Relaxed structures: TiPt2S3Se3

Biaxial strain was applied to TiPt2S3Se3 in the (0001) plane. Positive strain is tensile. The atoms and the rest of the lattice relaxed, so that the only stress is the imposed one.

TiPt2S3Se3 (P3m1), -1.6% biaxial strain in the (0001) plane, relaxed in HSE06+D3 (VASP):
{"group": "P3m1", "cell": {"a": 3.51, "c": 17.261}, "sites": [["Pt", "1a", 0, 0, 0.3252], ["Pt", "1a", 0, 0, 0.672], ["S", "1b", "1/3", "2/3", 0.0833], ["S", "1b", "1/3", "2/3", 0.7439], ["S", "1c", "2/3", "1/3", 0.2533], ["Se", "1b", "1/3", "2/3", 0.4053], ["Se", "1c", "2/3", "1/3", 0.5919], ["Se", "1c", "2/3", "1/3", 0.9177], ["Ti", "1a", 0, 0, 0.0074]]}

TiPt2S3Se3 (P3m1), -1.6% biaxial strain in the (0001) plane, relaxed in rev-vdW-DF2 (VASP):
{"group": "P3m1", "cell": {"a": 3.548, "c": 16.685}, "sites": [["Pt", "1a", 0, 0, 0.3234], ["Pt", "1a", 0, 0, 0.6748], ["S", "1b", "1/3", "2/3", 0.0859], ["S", "1b", "1/3", "2/3", 0.7503], ["S", "1c", "2/3", "1/3", 0.2479], ["Se", "1b", "1/3", "2/3", 0.4082], ["Se", "1c", "2/3", "1/3", 0.5899], ["Se", "1c", "2/3", "1/3", 0.9124], ["Ti", "1a", 0, 0, 0.0071]]}

TiPt2S3Se3 (P3m1), -1.6% biaxial strain in the (0001) plane, relaxed in r2SCAN+D3(BJ) (VASP):
{"group": "P3m1", "cell": {"a": 3.525, "c": 16.99}, "sites": [["Pt", "1a", 0, 0, 0.3243], ["Pt", "1a", 0, 0, 0.6728], ["S", "1b", "1/3", "2/3", 0.0852], ["S", "1b", "1/3", "2/3", 0.7467], ["S", "1c", "2/3", "1/3", 0.2504], ["Se", "1b", "1/3", "2/3", 0.4066], ["Se", "1c", "2/3", "1/3", 0.5904], ["Se", "1c", "2/3", "1/3", 0.9158], ["Ti", "1a", 0, 0, 0.0079]]}

TiPt2S3Se3 (P3m1), -0.8% biaxial strain in the (0001) plane, relaxed in HSE06+D3 (VASP):
{"group": "P3m1", "cell": {"a": 3.539, "c": 17.099}, "sites": [["Pt", "1a", 0, 0, 0.3263], ["Pt", "1a", 0, 0, 0.6711], ["S", "1b", "1/3", "2/3", 0.0832], ["S", "1b", "1/3", "2/3", 0.7429], ["S", "1c", "2/3", "1/3", 0.2545], ["Se", "1b", "1/3", "2/3", 0.406], ["Se", "1c", "2/3", "1/3", 0.5914], ["Se", "1c", "2/3", "1/3", 0.9171], ["Ti", "1a", 0, 0, 0.0073]]}

TiPt2S3Se3 (P3m1), -0.8% biaxial strain in the (0001) plane, relaxed in rev-vdW-DF2 (VASP):
{"group": "P3m1", "cell": {"a": 3.577, "c": 16.452}, "sites": [["Pt", "1a", 0, 0, 0.3251], ["Pt", "1a", 0, 0, 0.6737], ["S", "1b", "1/3", "2/3", 0.0858], ["S", "1b", "1/3", "2/3", 0.7495], ["S", "1c", "2/3", "1/3", 0.2492], ["Se", "1b", "1/3", "2/3", 0.4097], ["Se", "1c", "2/3", "1/3", 0.5888], ["Se", "1c", "2/3", "1/3", 0.9114], ["Ti", "1a", 0, 0, 0.0068]]}

TiPt2S3Se3 (P3m1), -0.8% biaxial strain in the (0001) plane, relaxed in r2SCAN+D3(BJ) (VASP):
{"group": "P3m1", "cell": {"a": 3.554, "c": 16.81}, "sites": [["Pt", "1a", 0, 0, 0.3253], ["Pt", "1a", 0, 0, 0.6721], ["S", "1b", "1/3", "2/3", 0.085], ["S", "1b", "1/3", "2/3", 0.746], ["S", "1c", "2/3", "1/3", 0.2514], ["Se", "1b", "1/3", "2/3", 0.4073], ["Se", "1c", "2/3", "1/3", 0.59], ["Se", "1c", "2/3", "1/3", 0.9153], ["Ti", "1a", 0, 0, 0.0077]]}

TiPt2S3Se3 (P3m1), +0.8% biaxial strain in the (0001) plane, relaxed in HSE06+D3 (VASP):
{"group": "P3m1", "cell": {"a": 3.596, "c": 16.739}, "sites": [["Pt", "1a", 0, 0, 0.3291], ["Pt", "1a", 0, 0, 0.6685], ["S", "1b", "1/3", "2/3", 0.0833], ["S", "1b", "1/3", "2/3", 0.7402], ["S", "1c", "2/3", "1/3", 0.2575], ["Se", "1b", "1/3", "2/3", 0.4083], ["Se", "1c", "2/3", "1/3", 0.5893], ["Se", "1c", "2/3", "1/3", 0.9163], ["Ti", "1a", 0, 0, 0.0074]]}

TiPt2S3Se3 (P3m1), +0.8% biaxial strain in the (0001) plane, relaxed in rev-vdW-DF2 (VASP):
{"group": "P3m1", "cell": {"a": 3.634, "c": 16.014}, "sites": [["Pt", "1a", 0, 0, 0.3289], ["Pt", "1a", 0, 0, 0.6705], ["S", "1b", "1/3", "2/3", 0.0859], ["S", "1b", "1/3", "2/3", 0.7467], ["S", "1c", "2/3", "1/3", 0.2526], ["Se", "1b", "1/3", "2/3", 0.4133], ["Se", "1c", "2/3", "1/3", 0.5859], ["Se", "1c", "2/3", "1/3", 0.9098], ["Ti", "1a", 0, 0, 0.0065]]}

TiPt2S3Se3 (P3m1), +0.8% biaxial strain in the (0001) plane, relaxed in r2SCAN+D3(BJ) (VASP):
{"group": "P3m1", "cell": {"a": 3.611, "c": 16.441}, "sites": [["Pt", "1a", 0, 0, 0.3276], ["Pt", "1a", 0, 0, 0.6703], ["S", "1b", "1/3", "2/3", 0.0848], ["S", "1b", "1/3", "2/3", 0.7442], ["S", "1c", "2/3", "1/3", 0.2537], ["Se", "1b", "1/3", "2/3", 0.4091], ["Se", "1c", "2/3", "1/3", 0.5887], ["Se", "1c", "2/3", "1/3", 0.9142], ["Ti", "1a", 0, 0, 0.0075]]}

TiPt2S3Se3 (P3m1), +1.6% biaxial strain in the (0001) plane, relaxed in HSE06+D3 (VASP):
{"group": "P3m1", "cell": {"a": 3.624, "c": 16.548}, "sites": [["Pt", "1a", 0, 0, 0.3304], ["Pt", "1a", 0, 0, 0.6674], ["S", "1b", "1/3", "2/3", 0.0833], ["S", "1b", "1/3", "2/3", 0.739], ["S", "1c", "2/3", "1/3", 0.2588], ["Se", "1b", "1/3", "2/3", 0.4094], ["Se", "1c", "2/3", "1/3", 0.5884], ["Se", "1c", "2/3", "1/3", 0.9159], ["Ti", "1a", 0, 0, 0.0075]]}

TiPt2S3Se3 (P3m1), +1.6% biaxial strain in the (0001) plane, relaxed in rev-vdW-DF2 (VASP):
{"group": "P3m1", "cell": {"a": 3.663, "c": 15.807}, "sites": [["Pt", "1a", 0, 0, 0.3307], ["Pt", "1a", 0, 0, 0.6689], ["S", "1b", "1/3", "2/3", 0.0859], ["S", "1b", "1/3", "2/3", 0.7453], ["S", "1c", "2/3", "1/3", 0.2542], ["Se", "1b", "1/3", "2/3", 0.4149], ["Se", "1c", "2/3", "1/3", 0.5845], ["Se", "1c", "2/3", "1/3", 0.9091], ["Ti", "1a", 0, 0, 0.0065]]}

TiPt2S3Se3 (P3m1), +1.6% biaxial strain in the (0001) plane, relaxed in r2SCAN+D3(BJ) (VASP):
{"group": "P3m1", "cell": {"a": 3.64, "c": 16.247}, "sites": [["Pt", "1a", 0, 0, 0.329], ["Pt", "1a", 0, 0, 0.6691], ["S", "1b", "1/3", "2/3", 0.0848], ["S", "1b", "1/3", "2/3", 0.743], ["S", "1c", "2/3", "1/3", 0.255], ["Se", "1b", "1/3", "2/3", 0.4103], ["Se", "1c", "2/3", "1/3", 0.5876], ["Se", "1c", "2/3", "1/3", 0.9137], ["Ti", "1a", 0, 0, 0.0074]]}

TiPt2S3Se3 (P3m1), +1.6% biaxial strain in the (0001) plane, other dimensions held, relaxed in HSE06+D3 (VASP):
{"group": "P3m1", "cell": {"a": 3.624, "c": 16.89}, "sites": [["Pt", "1a", 0, 0, 0.3301], ["Pt", "1a", 0, 0, 0.6678], ["S", "1b", "1/3", "2/3", 0.0818], ["S", "1b", "1/3", "2/3", 0.7381], ["S", "1c", "2/3", "1/3", 0.2598], ["Se", "1b", "1/3", "2/3", 0.4076], ["Se", "1c", "2/3", "1/3", 0.5902], ["Se", "1c", "2/3", "1/3", 0.9174], ["Ti", "1a", 0, 0, 0.0073]]}

TiPt2S3Se3 (P3m1), +1.6% biaxial strain in the (0001) plane, other dimensions held, relaxed in rev-vdW-DF2 (VASP):
{"group": "P3m1", "cell": {"a": 3.663, "c": 16.23}, "sites": [["Pt", "1a", 0, 0, 0.3292], ["Pt", "1a", 0, 0, 0.6702], ["S", "1b", "1/3", "2/3", 0.084], ["S", "1b", "1/3", "2/3", 0.7447], ["S", "1c", "2/3", "1/3", 0.2546], ["Se", "1b", "1/3", "2/3", 0.4116], ["Se", "1c", "2/3", "1/3", 0.5876], ["Se", "1c", "2/3", "1/3", 0.9114], ["Ti", "1a", 0, 0, 0.0066]]}

TiPt2S3Se3 (P3m1), +1.6% biaxial strain in the (0001) plane, other dimensions held, relaxed in r2SCAN+D3(BJ) (VASP):
{"group": "P3m1", "cell": {"a": 3.64, "c": 16.63}, "sites": [["Pt", "1a", 0, 0, 0.3278], ["Pt", "1a", 0, 0, 0.67], ["S", "1b", "1/3", "2/3", 0.0834], ["S", "1b", "1/3", "2/3", 0.7424], ["S", "1c", "2/3", "1/3", 0.2554], ["Se", "1b", "1/3", "2/3", 0.4075], ["Se", "1c", "2/3", "1/3", 0.5902], ["Se", "1c", "2/3", "1/3", 0.9158], ["Ti", "1a", 0, 0, 0.0076]]}
